Computed properties of MgCd2Sn2Se5 (R-3m)

This crystal was modelled from MgCd2Sn2Se5 (R3m; itself made from CdSe by substitution) by rearranging the Mg and Cd atoms into a pattern of space group R-3m.

How was it computed?
Our DFT code relaxed the cell in r2SCAN, with our DFT code's soft PAW datasets, plane waves to 500 eV, Gaussian smearing of 0.1 eV. A copy was also relaxed with PBEsol (our DFT code) and the machine-learned potential PET-OMAD-S.

Computing times, on virtual CPUs of a shared AMD EPYC server
Method | k-points | One run
r2SCAN (our DFT code) | 9×9×9 | 3 min on 8 CPUs
r2SCAN (VASP) | 9×9×9 | not given
PBEsol (our DFT code) | 9×9×9 | 1.8 min on 4 CPUs
PET-OMAD-S | n/a | under 1 s on 1 CPU
One run is the wall time to compute the 20-atom cell from scratch, at fixed geometry with those k-points, plus any analysis of its bands, orbitals and charges, which differs between methods.

The density of states is a broadened average over interpolated bands, and can be 20% or more from the value at the Fermi level itself.

Where are the atoms?
The crystal is trigonal (R-3m). Its primitive cell in extended XYZ format, in Å:
20
Lattice="-2.0431 -3.5388 0 2.0431 -3.5388 0 -2.0431 -1.1796 33.5299" pbc="T T T"
Mg 0 -2.359 6.924
Mg 0 -4.718 13.221
Cd 0 -4.718 23.619
Cd -2.043 -3.539 30.056
Cd -2.043 -3.539 10.072
Cd -2.043 -5.898 26.837
Se -2.043 -3.539 14.709
Se -2.043 -5.898 31.675
Se 0 -2.359 11.711
Se 0 -4.718 28.465
Se 0 -4.718 8.434
Se -2.043 -3.539 25.21
Se -2.043 -3.539 5.436
Se -2.043 -5.898 22
Se 0 -2.359 1.764
Se 0 -4.718 18.381
Sn 0 -4.718 33.47
Sn 0 -2.359 16.577
Sn 0 -4.718 3.568
Sn -2.043 -3.539 20.205

What does the calculation predict?
Method | Formation energy (eV/atom) | Volume per atom (Å³) | Bulk modulus (GPa) | Density of states within 0.4 eV of E_F (states/eV per atom)
r2SCAN | −0.699 | 24.24 | n/a | 0.05
PBEsol | −0.607 | 23.54 | n/a | 0.09
PET-OMAD-S | −0.602 | 23.52 | 59 | n/a

It has no band gap in r2SCAN.

What is known of its stability?
At 0 K, PET-OMAD-S finds no imaginary vibration in a supercell of 80 atoms.